Relaxed structures: RuCo3Si8

In RuCo3Si8, every Co atom was replaced by Mo or Ir. Each began in the structure of RuCo3Si8, and the atoms and the lattice relaxed within its symmetry.

RuCo3Si8 (Cmmm), unstable to distortion according to a learned potential, relaxed in PBEsol (GPAW):
{"group": "Cmmm", "cell": {"a": 7.604, "b": 10.987, "c": 3.779}, "sites": [["Co", "2a", 0, 0, 0], ["Co", "4f", 0.25, 0.25, 0.5], ["Ru", "2b", 0, 0.5, 0], ["Si", "4j", 0, 0.1249, 0.5], ["Si", "4j", 0, 0.3636, 0.5], ["Si", "8p", 0.2411, 0.1295, 0]]}

RuIr3Si8 (Cmmm), relaxed in PBEsol (GPAW):
{"group": "Cmmm", "cell": {"a": 8.013, "b": 11.372, "c": 4.005}, "sites": [["Ir", "2a", 0, 0, 0], ["Ir", "4f", 0.25, 0.25, 0.5], ["Ru", "2b", 0, 0.5, 0], ["Si", "4j", 0, 0.1251, 0.5], ["Si", "4j", 0, 0.377, 0.5], ["Si", "8p", 0.2478, 0.376, 0]]}

RuMo3Si8 (Cmmm), held on the lattice of RuCo3Si8, relaxed in PBEsol (GPAW):
{"group": "Cmmm", "cell": {"a": 7.605, "b": 10.985, "c": 3.779}, "sites": [["Mo", "2a", 0, 0, 0], ["Mo", "4f", 0.25, 0.25, 0.5], ["Ru", "2b", 0, 0.5, 0], ["Si", "4j", 0, 0.1257, 0.5], ["Si", "4j", 0, 0.3788, 0.5], ["Si", "8p", 0.2448, 0.3787, 0]]}
